Crystal record: LaYCo6Sn4 (P6/mmm)

LaYCo6Sn4 was built from LaYRu6Sn4 (P6/mmm; itself made from YRu3Si2 by substitution) by replacing Ru by Co.

How was it computed?
GPAW relaxed the cell in PBE, with GPAW's PBE PAW data sets, plane waves to 650 eV, Gaussian smearing of 0.1 eV. That geometry also served for r2SCAN (VASP). A copy was also relaxed with the machine-learned potential PET-OMat-S.

Computing times, on virtual CPUs of a shared server
Method | k-points | One run
PBE (GPAW) | 6×6×4 | 1.8 min on 8 CPUs
r2SCAN (VASP) | 6×6×4 | not given
PET-OMat-S | n/a | under 1 s on 1 CPU
One run is the wall time to compute the 12-atom cell from scratch, at fixed geometry with those k-points, plus any analysis of its bands, orbitals and charges, which differs between methods.

A machine-learned potential finds that this structure, once disturbed, distorts and gains at least 59 meV per atom. The density of states is a broadened average over interpolated bands, and can be 20% or more from the value at the Fermi level itself. In a related crystal, the density of states within 0.4 eV of E_F still moved on a denser k-mesh. The properties listed below are for a state with no moment on Co.

What does the calculation predict?
Property | PBE | PET-OMat-S | r2SCAN
Formation energy (eV/atom) | −0.138 | −0.145 | n/a
Volume per atom (Å³) | 17.88 | 17.86 | n/a
Bulk modulus (GPa) | n/a | 116 | n/a
Density of states within 0.4 eV of E_F (states/eV per atom) | 0.90 | n/a | 0.76

It has no band gap in PBE, and the states at the Fermi level are mainly Co d. Local-orbital vdW-DF2 in the program SIESTA disagrees on the formation energy, giving 0.128 eV/atom.

What is known of its stability?
At 0 K, PET-OMat-S finds it unstable, with imaginary vibration at the zone centre (down to 58i cm⁻¹).

Where are the atoms?
The crystal is hexagonal (P6/mmm). Its primitive cell in extended XYZ format, in Å:
12
Lattice="5.6092 0 0 -2.8046 4.8577 0 0 0 7.8764" pbc="T T T"
Y 0 0 0
Co 1.402 2.429 1.963
Co 2.805 0 1.963
Co -1.402 2.429 1.963
Co 1.402 2.429 5.913
Co 2.805 0 5.913
Co -1.402 2.429 5.913
Sn 2.805 1.619 0
Sn 0 3.238 0
Sn 2.805 1.619 3.938
Sn 0 3.238 3.938
La 0 0 3.938